Relaxed structures: ScInS2

In ScInS2, every Sc atom was replaced by Al, Ga, Y or La. Each began in the structure of ScInS2, and the atoms and the lattice relaxed within its symmetry.

ScInS2 (R-3m), relaxed in LDA (GPAW):
{"group": "R-3m", "cell": {"a": 3.644, "c": 21.646}, "sites": [["In", "3b", 0, 0, 0.5], ["S", "6c", 0, 0, 0.267], ["Sc", "3a", 0, 0, 0]]}

ScInS2 (R-3m), relaxed in SCAN+rVV10 (VASP):
{"group": "R-3m", "cell": {"a": 3.747, "c": 22.165}, "sites": [["In", "3b", 0, 0, 0.5], ["S", "6c", 0, 0, 0.2688], ["Sc", "3a", 0, 0, 0]]}

ScInS2 (R-3m), relaxed in B1WC (VASP):
{"group": "R-3m", "cell": {"a": 3.694, "c": 22.064}, "sites": [["In", "3b", 0, 0, 0.5], ["S", "6c", 0, 0, 0.2684], ["Sc", "3a", 0, 0, 0]]}

AlInS2 (R-3m), unstable to distortion according to a learned potential, relaxed in SCAN+rVV10 (VASP):
{"group": "R-3m", "cell": {"a": 3.532, "c": 22.349}, "sites": [["Al", "3a", 0, 0, 0], ["In", "3b", 0, 0, 0.5], ["S", "6c", 0, 0, 0.2747]]}

GaInS2 (R-3m), unstable to distortion according to a learned potential, relaxed in PBEsol (VASP):
{"group": "R-3m", "cell": {"a": 3.582, "c": 21.839}, "sites": [["Ga", "3a", 0, 0, 0], ["In", "3b", 0, 0, 0.5], ["S", "6c", 0, 0, 0.2714]]}

GaInS2 (R-3m), unstable to distortion according to a learned potential, relaxed in SCAN+rVV10 (VASP):
{"group": "R-3m", "cell": {"a": 3.588, "c": 22.237}, "sites": [["Ga", "3a", 0, 0, 0], ["In", "3b", 0, 0, 0.5], ["S", "6c", 0, 0, 0.2729]]}

YInS2 (R-3m), relaxed in SCAN+rVV10 (VASP):
{"group": "R-3m", "cell": {"a": 3.975, "c": 22.312}, "sites": [["In", "3b", 0, 0, 0.5], ["S", "6c", 0, 0, 0.266], ["Y", "3a", 0, 0, 0]]}

LaInS2 (R-3m), relaxed in r2SCAN (VASP):
{"group": "R-3m", "cell": {"a": 4.251, "c": 22.253}, "sites": [["In", "3b", 0, 0, 0.5], ["La", "3a", 0, 0, 0], ["S", "6c", 0, 0, 0.2638]]}

LaInS2 (R-3m), relaxed in LDA (GPAW):
{"group": "R-3m", "cell": {"a": 4.148, "c": 21.513}, "sites": [["In", "3b", 0, 0, 0.5], ["La", "3a", 0, 0, 0], ["S", "6c", 0, 0, 0.2617]]}

LaInS2 (R-3m), relaxed in SCAN+rVV10 (VASP):
{"group": "R-3m", "cell": {"a": 4.235, "c": 22.047}, "sites": [["In", "3b", 0, 0, 0.5], ["La", "3a", 0, 0, 0], ["S", "6c", 0, 0, 0.2633]]}

LaInS2 (R-3m), relaxed in B1WC (VASP):
{"group": "R-3m", "cell": {"a": 4.186, "c": 21.946}, "sites": [["In", "3b", 0, 0, 0.5], ["La", "3a", 0, 0, 0], ["S", "6c", 0, 0, 0.263]]}

AlInS2 (R-3m), held on the lattice of ScInS2, relaxed in r2SCAN (VASP):
{"group": "R-3m", "cell": {"a": 3.758, "c": 22.295}, "sites": [["Al", "3a", 0, 0, 0], ["In", "3b", 0, 0, 0.5], ["S", "6c", 0, 0, 0.2762]]}

AlInS2 (R-3m), held on the lattice of ScInS2, relaxed in PBEsol (VASP):
{"group": "R-3m", "cell": {"a": 3.693, "c": 21.957}, "sites": [["Al", "3a", 0, 0, 0], ["In", "3b", 0, 0, 0.5], ["S", "6c", 0, 0, 0.2748]]}

AlInS2 (R-3m), held on the lattice of ScInS2, relaxed in SCAN+rVV10 (VASP):
{"group": "R-3m", "cell": {"a": 3.748, "c": 22.163}, "sites": [["Al", "3a", 0, 0, 0], ["In", "3b", 0, 0, 0.5], ["S", "6c", 0, 0, 0.2761]]}
